Magnetic moments of ZrMn6Ga6 (Immm)

The starting structure is that of ZrFe6Ga6 (Immm), with Fe replaced by Mn.

Method
VASP relaxed the atoms and the lattice in PBE, with PBE PAW potentials (Mn_pv, Ga_d, Zr_sv), a 520 eV cutoff, Gaussian smearing of 0.1 eV and 6×6×6 k-points along the computed cell's own vectors. The spins are collinear and spin–orbit coupling is left out, so no moment has an orbital part. An atom's moment is the part within a sphere round it, so the atoms' moments needn't add up to the cell's. In a test, such moments on V to Ni lay typically 0.2 to 0.4 μB from measured ordered moments. In a test, a search of spin orders like the one below ended with antiparallel spins for three in four known antiferromagnets, and with parallel ones for seven in eight ferromagnets.

Computing times, on virtual CPUs of a shared Intel Xeon server
Method | k-points | Work | Runs | Total CPU time
PBE (VASP) | 6×6×6 | 1 cell of 13 atoms, relaxed | 6 | 7 h
A total includes any relaxation, mostly from another method's geometry, and further runs for band edges, spin states, other properties or references, whose cells and meshes can differ.

The PBE formation energy is against the pure elements, each relaxed by the same method, and has no fitted corrections. In a test on known compounds, such values lay typically 0.05 eV per atom from measured enthalpies, and over 0.18 in one case of ten. It doesn't show whether the crystal is stable against other compounds.

Structure
The crystal is orthorhombic, Immm (No. 71), with a = 5.058 Å, b = 8.450 Å, c = 8.589 Å. These and the sites are of the conventional cell, and the computed one has 13 atoms.

Element | Site | Position | Spin moment in PBE (μB)
Mn | 4h | 1/2, 0.2422, 0 | 1.15
Mn | 8k | 1/4, 1/4, 1/4 | 1.86
Ga | 4g | 0, 0.3317, 0 | −0.06
Ga | 4i | 0, 0, 0.3432 | −0.07
Ga | 4j | 1/2, 0, 0.1761 | −0.08
Zr | 2a | 0, 0, 0 | −0.25

Results
Property | Method and value
Net spin moment of the 13-atom cell | PBE gives 8.90 μB
Formation energy | PBE gives −0.195 eV/atom
Volume | PBE gives 14.12 Å³ per atom

In PBE the state given has parallel spins, and no gap or one of under 0.1 eV. Its spins started with sizes of 4 μB on Mn. The crystal was first relaxed from a start with parallel spins, and two other patterns of signs were then tried at that geometry. The first state is the one given. The nearest other had antiparallel spins that cancel, and lay 14 meV per atom of Mn above it. An order that wasn't tried may lie lower. The relaxation kept the symmetry of the atoms and their starting spins. Any distortions of under 0.02 Å were then averaged out.